Relaxed structures: BaCO3

The crystal structure of BaCO3 was changed from P63/mmc to R32, R3m or C2/m. The composition was held, and the atoms and the lattice relaxed within each structure's symmetry.

BaCO3 (P63/mmc), unstable to distortion according to a learned potential, relaxed in PBEsol (VASP):
{"group": "P6_3/mmc", "cell": {"a": 5.436, "c": 5.445}, "sites": [["Ba", "2d", "1/3", "2/3", 0.75], ["C", "2b", 0, 0, 0.25], ["O", "6h", 0.1383, 0.2766, 0.25]]}

BaCO3 (R32), unstable to distortion according to a learned potential, relaxed in PBEsol (VASP):
{"group": "R32", "cell": {"a": 5.375, "c": 10.153}, "sites": [["Ba", "3b", 0, 0, 0.5], ["C", "3a", 0, 0, 0], ["O", "9d", 0, 0.7587, 0]]}

BaCO3 (R3m), relaxed in PBEsol (VASP):
{"group": "R3m", "cell": {"a": 5.335, "c": 9.093}, "sites": [["Ba", "3a", 0, 0, 0.025], ["C", "3a", 0, 0, 0.4679], ["O", "9b", 0.0527, 0.5263, 0.1317]]}

BaCO3 (C2/m), relaxed in PBEsol (VASP):
{"group": "C2/m", "cell": {"a": 7.369, "b": 5.275, "c": 8.754, "beta": 113.66}, "sites": [["Ba", "2b", 0, 0.5, 0], ["Ba", "2d", 0, 0.5, 0.5], ["C", "4i", 0.0436, 0, 0.7325], ["O", "4i", 0.1129, 0, 0.404], ["O", "8j", 0.1257, 0.213, 0.8011]]}
